Relaxed structures: Cd2ZnS3

A uniaxial stress strained Cd2ZnS3 along [100]. Positive strain is tensile. Indices refer to the conventional cell of the ordered crystal (I-4m2). The atoms and the rest of the lattice relaxed, so that the only stress is the imposed one.

Cd2ZnS3 (I-4m2), relaxed in r2SCAN (VASP):
{"group": "I-4m2", "cell": {"a": 4.018, "c": 17.349}, "sites": [["Cd", "4e", 0, 0, 0.3389], ["S", "2d", 0, 0.5, 0.75], ["S", "4f", 0, 0.5, 0.0719], ["Zn", "2a", 0, 0, 0]]}

Cd2ZnS3 (I-4m2), relaxed in LDA (SIESTA):
{"group": "I-4m2", "cell": {"a": 3.937, "c": 16.922}, "sites": [["Cd", "4e", 0, 0, 0.3386], ["S", "2d", 0, 0.5, 0.75], ["S", "4f", 0, 0.5, 0.0722], ["Zn", "2a", 0, 0, 0]]}

Cd2ZnS3 (I-4m2), +1% uniaxial strain along [100], relaxed in r2SCAN (VASP):
{"group": "Imm2", "cell": {"a": 4.02, "b": 4.059, "c": 17.224}, "sites": [["Cd", "2a", 0, 0, 0.3386], ["Cd", "2a", 0, 0, 0.6607], ["S", "2b", 0, 0.5, 0.2503], ["S", "2b", 0, 0.5, 0.5722], ["S", "2b", 0, 0.5, 0.9285], ["Zn", "2a", 0, 0, 0.9997]]}

Cd2ZnS3 (I-4m2), +1% uniaxial strain along [100], relaxed in PBEsol (VASP):
{"group": "Imm2", "cell": {"a": 3.992, "b": 4.03, "c": 17.073}, "sites": [["Cd", "2b", 0, 0.5, 0.3384], ["Cd", "2b", 0, 0.5, 0.6609], ["S", "2a", 0, 0, 0.2503], ["S", "2a", 0, 0, 0.5725], ["S", "2a", 0, 0, 0.9282], ["Zn", "2b", 0, 0.5, 0.9997]]}

Cd2ZnS3 (I-4m2), +1% uniaxial strain along [100], relaxed in LDA (SIESTA):
{"group": "Imm2", "cell": {"a": 3.938, "b": 3.976, "c": 16.793}, "sites": [["Cd", "2a", 0, 0, 0.3383], ["Cd", "2a", 0, 0, 0.6609], ["S", "2b", 0, 0.5, 0.2504], ["S", "2b", 0, 0.5, 0.5725], ["S", "2b", 0, 0.5, 0.9282], ["Zn", "2a", 0, 0, 0.9997]]}

Cd2ZnS3 (I-4m2), +2% uniaxial strain along [100], relaxed in r2SCAN (VASP):
{"group": "Imm2", "cell": {"a": 4.022, "b": 4.099, "c": 17.097}, "sites": [["Cd", "2a", 0, 0, 0.3383], ["Cd", "2a", 0, 0, 0.6603], ["S", "2b", 0, 0.5, 0.2506], ["S", "2b", 0, 0.5, 0.5724], ["S", "2b", 0, 0.5, 0.9289], ["Zn", "2a", 0, 0, 0.9995]]}

Cd2ZnS3 (I-4m2), +2% uniaxial strain along [100], relaxed in PBEsol (VASP):
{"group": "Imm2", "cell": {"a": 3.993, "b": 4.07, "c": 16.948}, "sites": [["Cd", "2b", 0, 0.5, 0.3381], ["Cd", "2b", 0, 0.5, 0.6605], ["S", "2a", 0, 0, 0.2507], ["S", "2a", 0, 0, 0.5727], ["S", "2a", 0, 0, 0.9286], ["Zn", "2b", 0, 0.5, 0.9995]]}

Cd2ZnS3 (I-4m2), +2% uniaxial strain along [100], relaxed in LDA (SIESTA):
{"group": "Imm2", "cell": {"a": 3.94, "b": 4.015, "c": 16.658}, "sites": [["Cd", "2a", 0, 0, 0.338], ["Cd", "2a", 0, 0, 0.6605], ["S", "2b", 0, 0.5, 0.2507], ["S", "2b", 0, 0.5, 0.5727], ["S", "2b", 0, 0.5, 0.9286], ["Zn", "2a", 0, 0, 0.9994]]}

Cd2ZnS3 (I-4m2), +3% uniaxial strain along [100], relaxed in r2SCAN (VASP):
{"group": "Imm2", "cell": {"a": 4.025, "b": 4.139, "c": 16.967}, "sites": [["Cd", "2a", 0, 0, 0.338], ["Cd", "2a", 0, 0, 0.6599], ["S", "2b", 0, 0.5, 0.2509], ["S", "2b", 0, 0.5, 0.5727], ["S", "2b", 0, 0.5, 0.9292], ["Zn", "2a", 0, 0, 0.9994]]}

Cd2ZnS3 (I-4m2), +3% uniaxial strain along [100], relaxed in PBEsol (VASP):
{"group": "Imm2", "cell": {"a": 3.996, "b": 4.11, "c": 16.819}, "sites": [["Cd", "2b", 0, 0.5, 0.3378], ["Cd", "2b", 0, 0.5, 0.6601], ["S", "2a", 0, 0, 0.251], ["S", "2a", 0, 0, 0.573], ["S", "2a", 0, 0, 0.929], ["Zn", "2b", 0, 0.5, 0.9993]]}

Cd2ZnS3 (I-4m2), +3% uniaxial strain along [100], relaxed in LDA (SIESTA):
{"group": "Imm2", "cell": {"a": 3.943, "b": 4.055, "c": 16.521}, "sites": [["Cd", "2b", 0, 0.5, 0.3377], ["Cd", "2b", 0, 0.5, 0.6601], ["S", "2a", 0, 0, 0.251], ["S", "2a", 0, 0, 0.573], ["S", "2a", 0, 0, 0.9291], ["Zn", "2b", 0, 0.5, 0.9992]]}

Cd2ZnS3 (I-4m2), +3% uniaxial strain along [100], other dimensions held, relaxed in r2SCAN (VASP):
{"group": "Imm2", "cell": {"a": 4.018, "b": 4.139, "c": 17.348}, "sites": [["Cd", "2b", 0, 0.5, 0.3378], ["Cd", "2b", 0, 0.5, 0.6601], ["S", "2a", 0, 0, 0.2509], ["S", "2a", 0, 0, 0.5729], ["S", "2a", 0, 0, 0.9289], ["Zn", "2b", 0, 0.5, 0.9994]]}

Cd2ZnS3 (I-4m2), +3% uniaxial strain along [100], other dimensions held, relaxed in PBEsol (VASP):
{"group": "Imm2", "cell": {"a": 3.991, "b": 4.11, "c": 17.194}, "sites": [["Cd", "2b", 0, 0.5, 0.3377], ["Cd", "2b", 0, 0.5, 0.6602], ["S", "2a", 0, 0, 0.2509], ["S", "2a", 0, 0, 0.5732], ["S", "2a", 0, 0, 0.9286], ["Zn", "2b", 0, 0.5, 0.9993]]}

Cd2ZnS3 (I-4m2), +3% uniaxial strain along [100], other dimensions held, relaxed in LDA (SIESTA):
{"group": "Imm2", "cell": {"a": 3.937, "b": 4.055, "c": 16.923}, "sites": [["Cd", "2b", 0, 0.5, 0.3375], ["Cd", "2b", 0, 0.5, 0.6603], ["S", "2a", 0, 0, 0.251], ["S", "2a", 0, 0, 0.5732], ["S", "2a", 0, 0, 0.9287], ["Zn", "2b", 0, 0.5, 0.9992]]}
